Crystal record: TiNi4Au (F-43m)

The starting structure is a calculated one from the Alexandria database (agm001186311).

How was it computed?
The geometry is from r2SCAN (VASP, 450 eV cutoff) under symmetry constraints. Single-point runs followed with the hybrid HSE06 (VASP). Values from the machine-learned potential MACE-MPA-0 and optB88-vdW (VASP) follow a separate relaxation.

Computing times, on virtual CPUs of a shared Intel Xeon server
Method | k-points | One run
r2SCAN (VASP) | 11×11×11 | not given
r2SCAN (GPAW) | 11×11×11 | 2.2 min on 6 CPUs
optB88-vdW (VASP) | 11×11×11 | not given
SCAN (VASP) | 11×11×11 | not given
OFR2 (VASP) | 11×11×11 | not given
HSE06 (VASP) | 10×10×10 | not given
MACE-MPA-0 | n/a | under 1 s on 1 CPU
One run is the wall time to compute the 6-atom cell from scratch, at fixed geometry with those k-points, plus any analysis of its bands, orbitals and charges, which differs between methods. HSE06 (VASP) takes its exact exchange from every second k-point along each axis.

The properties listed below are for a state with no moment on Ni. HSE06 tends to make a metal's bands too wide and its moments too large, so a GGA is often nearer to measurement. The density of states is a broadened average over interpolated bands, and can be 20% or more from the value at the Fermi level itself. The k-mesh alone can make changes of about 3% in the density of states, so its trend here is hardly resolved.

What does the calculation predict?
Property | r2SCAN | HSE06 | MACE-MPA-0 | optB88-vdW
Formation energy (eV/atom) | −0.311 | n/a | −0.289 | −0.334
Volume per atom (Å³) | 12.23 | n/a | 12.75 | 12.56
Bulk modulus (GPa) | n/a | n/a | 196 | n/a
Density of states at E_F (states/eV per atom) | 0.62 | 0.37 | n/a | 0.68

It has no band gap in r2SCAN, and the states at the Fermi level are mainly Ni d. It has none in HSE06 either.

What is known of its stability?
At 0 K, MACE-MPA-0 finds no imaginary vibration in a supercell of 48 atoms.

Where are the atoms?
{"space_group": "F-43m (No. 216)", "abc_angstrom": [6.646, 6.646, 6.646], "angles": [90, 90, 90], "sites": [["Ti", "4a", 0, 0, 0], ["Ni", "16e", 0.125, 0.125, 0.625], ["Au", "4c", 0.25, 0.25, 0.25]]}